Pd2BiTe (P-6m2)

The starting structure is a calculated one, made by putting other elements into a structure from the Materials Project or the Crystallography Open Database and relaxing it with the learned potential PET-OMat.

How was it computed?
r2SCAN: meta-GGA DFT (our DFT code), gave the structure
HSE06: hybrid DFT (our DFT code), relaxed for itself
PBEsol: plane-wave DFT (our DFT code), relaxed for itself

Computing times, on virtual CPUs of a shared Intel Xeon server
Method | k-points | One run
r2SCAN (our DFT code) | 10×10×6 | 64 s on 1 CPU
r2SCAN (VASP) | 10×10×6 | not given
PBEsol (our DFT code) | 10×10×6 | 54 s on 1 CPU
MS-PBEl (VASP) | 10×10×6 | not given
r2SCAN+SOC (our DFT code) | 10×10×6 | 2.5 min on 1 CPU
HSE06 (our DFT code) | 8×8×5 | 68 s on 4 CPUs
HISS (our DFT code) | 8×8×5 | 1.8 min on 4 CPUs
PBEsol+DMFT (w2dynamics) | 10×10×8 | not given
One run is the wall time to compute the 4-atom cell from scratch, at fixed geometry with those k-points, plus any analysis of its bands, orbitals and charges, which differs between methods. DMFT's k-points and times are for primitive cells, which can have fewer atoms, and one run covers its bands and all the iterations of its loop.

The Fermi velocity is from interpolated bands, which at times puts it 10 to 20% too low. HSE06 tends to make a metal's bands too wide and its moments too large, so a GGA is often nearer to measurement. The density of states is a broadened average over interpolated bands, and can be 20% or more from the value at the Fermi level itself. The k-mesh alone can make changes of about 3% in the density of states, so its trend here is hardly resolved.

Where are the atoms?
data_Pd2BiTe
_symmetry_space_group_name_H-M 'P-6m2'
_symmetry_Int_Tables_number 187
_cell_length_a 4.247
_cell_length_b 4.247
_cell_length_c 5.687
_cell_angle_alpha 90
_cell_angle_beta 90
_cell_angle_gamma 120
loop_
_atom_site_label
_atom_site_fract_x
_atom_site_fract_y
_atom_site_fract_z
Pd1 0 0 0.251
Te1 0.6667 0.3333 0.5
Bi1 0.3333 0.6667 0

What is known of its stability?
At 0 K, PBEsol finds no imaginary vibration at the zone centre.

What does the calculation predict?
Property | r2SCAN | HSE06 | PBEsol
Formation energy (eV/atom) | −0.358 | −0.495 | −0.370
Volume per atom (Å³) | 22.21 | 21.90 | 21.58
Density of states at E_F (states/eV per atom) | 0.48 | 0.39 | 0.51
Highest phonon at Γ (cm⁻¹) | n/a | n/a | 186
Mean Fermi velocity (10⁵ m/s) | 6.2 | 6.6 | 6.0

It has no band gap in r2SCAN, and the states at the Fermi level are mainly Te p and Pd d. It has none in HSE06 or HISS either. Dynamical mean-field theory (PBEsol+DMFT in w2dynamics; U = 5.1 eV and J = 0.7 eV on Pd d; a static U of 2 eV on Te p) describes the paramagnet at 600 K. Such results depend on U and J, and some true Mott insulators stay metals. The paramagnet is a Fermi liquid. It has a mass enhancement of 1.0 and no large unscreened d moment.

What has been measured?
A sample of this composition has been made, with a cell that fits P63/mmc (Zakharova et al., 2019).